Relaxed structures: Ca2Pt4GaSn3

One point defect at a time was put into Ca2Pt4GaSn3: Ca vacancy; Ca interstitial; H interstitial. The perfect cell has 30 atoms. Its lattice was held, and the atoms relaxed.

Ca2Pt4GaSn3 (P-4m2), relaxed in r2SCAN:
{"group": "P-4m2", "cell": {"a": 4.42, "c": 10.962}, "sites": [["Ca", "2g", 0, 0.5, 0.7459], ["Ga", "1c", 0.5, 0.5, 0.5], ["Pt", "1a", 0, 0, 0], ["Pt", "1b", 0.5, 0.5, 0], ["Pt", "2g", 0, 0.5, 0.3717], ["Sn", "1d", 0, 0, 0.5], ["Sn", "2g", 0, 0.5, 0.1342]]}

Ca2Pt4GaSn3 (P-4m2), relaxed in PBEsol:
{"group": "P-4m2", "cell": {"a": 4.371, "c": 11.01}, "sites": [["Ca", "2g", 0, 0.5, 0.7451], ["Ga", "1c", 0.5, 0.5, 0.5], ["Pt", "1a", 0, 0, 0], ["Pt", "1b", 0.5, 0.5, 0], ["Pt", "2g", 0, 0.5, 0.3705], ["Sn", "1d", 0, 0, 0.5], ["Sn", "2g", 0, 0.5, 0.1354]]}

A neutral Ca vacancy in Ca2Pt4GaSn3 (P-4m2), 30-atom cell, relaxed in r2SCAN:
29
Lattice="4.4202 4.4202 0 -8.8404 4.4202 0 0 0 10.9618" pbc="T T T"
Pt -4.42 4.42 0.064
Pt -2.21 6.63 0.066
Sn -2.097 4.305 1.433
Sn -6.743 4.535 1.433
Sn 2.21 4.42 1.615
Ca -4.469 2.258 2.738
Ca -4.371 6.582 2.738
Pt -6.532 4.362 4.035
Pt -2.308 4.478 4.035
Pt 2.21 4.42 4.205
Sn -8.759 4.425 5.41
Sn -0.081 4.416 5.41
Ga -2.24 2.243 5.468
Ga -6.6 6.597 5.468
Ga -2.21 6.63 5.489
Sn -4.42 4.42 5.562
Pt 0 2.21 6.829
Pt -0.044 6.599 6.925
Pt -4.376 6.662 6.925
Ca 2.21 4.42 8.097
Ca -6.652 4.429 8.217
Ca -2.188 4.412 8.217
Sn 0 2.21 9.448
Sn -4.436 2.231 9.53
Sn -4.405 6.61 9.53
Pt -2.198 2.109 10.929
Pt 2.198 2.311 10.929
Pt 0.096 4.413 10.928
Pt 4.324 4.428 10.928

A neutral Ca vacancy in Ca2Pt4GaSn3 (P-4m2), 30-atom cell, relaxed in PBEsol:
29
Lattice="4.3715 4.3715 0 -8.7429 4.3715 0 0 0 11.01" pbc="T T T"
Pt -4.371 4.371 0.092
Pt -2.186 6.557 0.095
Sn -2.064 4.247 1.467
Sn -6.679 4.495 1.467
Sn 2.186 4.371 1.608
Ca -4.424 2.236 2.76
Ca -4.319 6.507 2.76
Pt -6.451 4.32 4.053
Pt -2.292 4.422 4.053
Pt 2.186 4.371 4.185
Sn -8.668 4.381 5.426
Sn -0.075 4.362 5.426
Ga -2.219 2.207 5.489
Ga -6.524 6.536 5.489
Ga -2.186 6.557 5.514
Sn -4.371 4.371 5.607
Pt 0 2.186 6.874
Pt -0.042 6.512 6.967
Pt -4.33 6.603 6.967
Ca 2.186 4.371 8.14
Ca -6.588 4.392 8.233
Ca -2.155 4.351 8.233
Sn 0 2.186 9.479
Sn -4.406 2.224 9.557
Sn -4.337 6.519 9.557
Pt -2.183 2.096 10.965
Pt 2.183 2.275 10.965
Pt 0.087 4.372 10.965
Pt 4.285 4.371 10.965

A neutral Ca interstitial in Ca2Pt4GaSn3 (P-4m2), 30-atom cell, relaxed in r2SCAN:
31
Lattice="4.4202 4.4202 0 -8.8404 4.4202 0 0 0 10.9618" pbc="T T T"
Pt -4.531 4.39 0.007
Ca -6.738 6.515 0.685
Sn -6.841 3.587 0.902
Pt -0.081 4.12 1.051
Sn 2.329 5.068 1.708
Sn -2.58 3.952 1.942
Ca -0.408 6.369 2.915
Ca -4.248 6.545 2.986
Ca 0.013 2.382 3.286
Pt -6.558 4.652 3.37
Pt 2.378 4.387 4.258
Pt -2.285 4.475 4.469
Sn -8.437 4.25 5.274
Ga -6.48 6.506 5.304
Sn -4.727 4.344 5.372
Ga -2.226 2.195 5.555
Sn 0.088 4.491 5.616
Ga -2.194 6.614 5.725
Pt 0.152 2.062 6.601
Pt -4.41 6.5 6.917
Pt -4.408 2.302 6.964
Ca 2.637 4.322 7.585
Ca -2.287 4.337 8.054
Ca -6.518 4.381 8.307
Sn 0.126 2.367 9.18
Sn 0.042 6.479 9.555
Sn -4.292 6.638 9.551
Pt 1.62 4.391 10.005
Pt -0.178 0.172 10.743
Pt -2.002 2.604 10.687
Pt -2.1 5.627 10.815

A neutral Ca interstitial in Ca2Pt4GaSn3 (P-4m2), 30-atom cell, relaxed in PBEsol:
31
Lattice="4.3715 4.3715 0 -8.7429 4.3715 0 0 0 11.01" pbc="T T T"
Ca -6.641 6.404 0.841
Pt -0.046 4.156 0.923
Sn -6.648 3.492 0.969
Sn 2.304 5.045 1.728
Sn -2.522 4.045 1.86
Ca -0.309 6.346 2.979
Ca -4.195 6.552 3.069
Ca -0.023 2.411 3.251
Pt -6.485 4.612 3.422
Pt 2.322 4.375 4.27
Pt -2.317 4.447 4.4
Sn -8.368 4.254 5.339
Ga -6.458 6.465 5.323
Sn -4.698 4.306 5.442
Ga -2.222 2.22 5.55
Sn 0.013 4.433 5.59
Ga -2.212 6.531 5.751
Pt 0.115 2.078 6.692
Pt -4.38 2.239 7.007
Pt -4.423 6.465 6.967
Ca 2.464 4.347 7.531
Ca -2.321 4.254 8.071
Ca -6.439 4.198 8.421
Sn 0.174 2.277 9.278
Sn 0.151 6.169 9.575
Sn -4.452 6.64 9.601
Pt 1.867 4.144 10.057
Pt -1.97 2.557 10.743
Pt -2.125 5.601 10.699
Pt -4.424 4.234 10.843
Pt -0.05 0.217 10.977

A neutral H interstitial in Ca2Pt4GaSn3 (P-4m2), 30-atom cell, relaxed in r2SCAN:
31
Lattice="4.4202 4.4202 0 -8.8404 4.4202 0 0 0 10.9618" pbc="T T T"
Pt -0.145 0.08 0.038
Pt -4.418 4.318 0.033
Pt -6.589 6.645 0.047
Pt -1.963 6.518 0.082
Sn -6.705 4.366 1.402
Sn -2.207 4.348 1.535
Sn 2.114 4.448 1.532
Ca -4.44 6.592 2.71
Ca -0.02 2.152 2.795
Ca -0.059 6.632 2.872
Pt -6.618 4.358 4.023
Pt -2.204 4.434 4.131
Pt 2.252 4.405 4.127
Ga -6.661 6.572 5.292
Ga -2.17 2.199 5.478
Sn 0.02 4.401 5.514
Sn -4.433 4.468 5.492
Sn -4.365 8.734 5.511
Ga -2.247 6.624 5.583
Pt 0.039 2.146 6.846
Pt -4.382 2.233 6.844
Pt -4.437 6.594 7.08
H -6.101 6.572 7.303
Ca -2.173 4.424 8.182
Ca 2.298 4.396 8.207
Ca -6.561 4.36 8.285
Sn 0.124 6.56 9.434
Sn 0.062 2.201 9.451
Sn -4.26 6.628 9.719
Pt -0.008 4.356 10.947
Pt -2.156 2.218 10.953

A neutral H interstitial in Ca2Pt4GaSn3 (P-4m2), 30-atom cell, relaxed in PBEsol:
31
Lattice="4.3715 4.3715 0 -8.7429 4.3715 0 0 0 11.01" pbc="T T T"
Pt -0.022 0.035 0.035
Pt -4.317 4.29 0.049
Pt -0.003 4.345 0.007
Pt -6.544 6.549 0.045
Pt -2.07 6.474 0.057
Sn -6.543 4.328 1.474
Sn 2.16 4.378 1.512
Sn -2.152 4.307 1.566
Ca 0.011 2.137 2.808
Ca -4.344 6.528 2.758
Ca -0.007 6.538 2.876
Pt -6.546 4.275 4.064
Pt -2.159 4.372 4.149
Pt 2.236 4.388 4.096
Ga -6.568 6.512 5.275
Ga -2.129 2.174 5.534
Sn -4.373 4.382 5.519
Sn 0.049 4.355 5.536
Sn -4.333 8.669 5.54
Ga -2.225 6.532 5.619
Pt 0.084 2.142 6.914
Pt -4.334 2.189 6.921
Pt -4.479 6.518 7.055
H -6.159 6.514 7.316
Ca -2.158 4.363 8.203
Ca -6.536 4.291 8.29
Ca 2.243 4.388 8.261
Sn 0.047 2.186 9.505
Sn 0.062 6.516 9.501
Sn -4.3 6.527 9.663
Pt -2.14 2.179 11.001
